Crystal record: NdCo4Al8 (I4/mmm)

The starting structure is that of TmFe4Al8 (I4/mmm), with Tm replaced by Nd, and Fe replaced by Co.

VASP relaxed the atoms and the lattice in PBE, with PBE PAW potentials (Al, Co, Nd_3), a 520 eV cutoff, Gaussian smearing of 0.1 eV and 6×6×6 k-points along the computed cell's own vectors. The spins are collinear and spin–orbit coupling is left out, so no moment has an orbital part. An atom's moment is the part within a sphere round it, so the atoms' moments needn't add up to the cell's.

Computing times, on virtual CPUs of a shared server
Method | k-points | Work | Runs | Total CPU time
PBE (VASP) | 6×6×6 | 1 cell of 13 atoms, relaxed | 6 | 5.4 h
A total includes any relaxation, mostly from another method's geometry, and further runs for band edges, spin states, other properties or references, whose cells and meshes can differ.

The 4f electrons of Nd are frozen in the core, as in Nd³⁺, so no computed moment includes theirs. By Hund's rules the free ion has 3.27 μB, from spin and orbit together, and a crystal's field can lower that. The PBE formation energy is against the pure elements, each relaxed by the same method, and has no fitted corrections. In a test on known compounds, such values lay typically 0.05 eV per atom from measured enthalpies, and over 0.18 in one case of ten. It doesn't show whether the crystal is stable against other compounds.

Net spin moment of the 13-atom cell, without the 4f electrons of Nd: PBE gives 0.00 μB
Formation energy: PBE gives −0.483 eV/atom
Volume: PBE gives 14.59 Å³ per atom

In PBE the state given has no atom with a moment of 0.1 μB or more, and no gap or one of under 0.1 eV. Its spins started with sizes of 2.5 μB on Co. The crystal was first relaxed from a start with parallel spins, and two other patterns of signs were then tried at that geometry. Both ended with much the same moments as the first. An order that wasn't tried may lie lower. The relaxation kept the symmetry of the atoms and their starting spins. Any distortions of under 0.02 Å were then averaged out.

The crystal is tetragonal, I4/mmm (No. 139), with a = 8.607 Å, c = 5.121 Å. These and the sites are of the conventional cell, and the computed one has 13 atoms.

Element | Site | Position | Spin moment in PBE, without the 4f electrons of Nd (μB)
Al | 8i | 0, 0.3416, 0 | 0.00
Al | 8j | 0, 0.2242, 1/2 | 0.00
Co | 8f | 1/4, 1/4, 1/4 | 0.00
Nd | 2a | 0, 0, 0 | 0.00